Relaxed structures: In3TeSeS

Biaxial strain was applied to In3TeSeS in the (100) plane. Positive strain is tensile. Indices refer to the conventional cell of the ordered crystal (Cm). The atoms and the rest of the lattice relaxed, so that the only stress is the imposed one.

In3TeSeS (Cm), -1% biaxial strain in the (100) plane, relaxed in PBE+D3(BJ):
{"group": "Cm", "cell": {"a": 20.475, "b": 4.039, "c": 9.766, "beta": 116.02}, "sites": [["In", "2a", 0.0802, 0, 0.8335], ["In", "2a", 0.1709, 0.5, 0.3314], ["In", "2a", 0.2444, 0.5, 0.1491], ["In", "2a", 0.3334, 0, 0.655], ["In", "2a", 0.4063, 0, 0.47], ["In", "2a", 0.4956, 0.5, 0.9908], ["S", "2a", 0.2196, 0, 0.972], ["S", "2a", 0.3824, 0.5, 0.2901], ["Se", "2a", 0.2453, 0.5, 0.634], ["Se", "2a", 0.4052, 0, 0.9566], ["Te", "2a", 0.0612, 0.5, 0.6181], ["Te", "2a", 0.0709, 0, 0.311]]}

In3TeSeS (Cm), +1% biaxial strain in the (100) plane, relaxed in PBE+D3(BJ):
{"group": "Cm", "cell": {"a": 20.441, "b": 4.121, "c": 9.963, "beta": 117.05}, "sites": [["In", "2a", 0.0803, 0, 0.8327], ["In", "2a", 0.1686, 0.5, 0.3286], ["In", "2a", 0.2432, 0.5, 0.1524], ["In", "2a", 0.3334, 0, 0.6512], ["In", "2a", 0.4065, 0, 0.4715], ["In", "2a", 0.4958, 0.5, 0.9877], ["S", "2a", 0.2207, 0, 0.9818], ["S", "2a", 0.3825, 0.5, 0.2976], ["Se", "2a", 0.2462, 0.5, 0.628], ["Se", "2a", 0.4059, 0, 0.9498], ["Te", "2a", 0.0631, 0.5, 0.6237], ["Te", "2a", 0.0693, 0, 0.3065]]}

In3TeSeS (Cm), +2% biaxial strain in the (100) plane, relaxed in PBE+D3(BJ):
{"group": "Cm", "cell": {"a": 20.419, "b": 4.162, "c": 10.062, "beta": 117.54}, "sites": [["In", "2a", 0.0805, 0, 0.8325], ["In", "2a", 0.1676, 0.5, 0.3271], ["In", "2a", 0.2427, 0.5, 0.1542], ["In", "2a", 0.3331, 0, 0.6493], ["In", "2a", 0.4066, 0, 0.4725], ["In", "2a", 0.4958, 0.5, 0.9857], ["S", "2a", 0.2214, 0, 0.9868], ["S", "2a", 0.3827, 0.5, 0.3017], ["Se", "2a", 0.2463, 0.5, 0.625], ["Se", "2a", 0.406, 0, 0.9465], ["Te", "2a", 0.0642, 0.5, 0.6268], ["Te", "2a", 0.0685, 0, 0.3035]]}

In3TeSeS (Cm), +2% biaxial strain in the (100) plane, other dimensions held, relaxed in PBE+D3(BJ):
{"group": "Cm", "cell": {"a": 20.536, "b": 4.162, "c": 10.062, "beta": 116.98}, "sites": [["In", "2a", 0.0809, 0, 0.8326], ["In", "2a", 0.1681, 0.5, 0.3284], ["In", "2a", 0.243, 0.5, 0.1544], ["In", "2a", 0.3332, 0, 0.6502], ["In", "2a", 0.4064, 0, 0.4724], ["In", "2a", 0.4962, 0.5, 0.9861], ["S", "2a", 0.2206, 0, 0.9861], ["S", "2a", 0.3819, 0.5, 0.301], ["Se", "2a", 0.2464, 0.5, 0.6251], ["Se", "2a", 0.4068, 0, 0.9463], ["Te", "2a", 0.0629, 0.5, 0.6256], ["Te", "2a", 0.0691, 0, 0.3031]]}
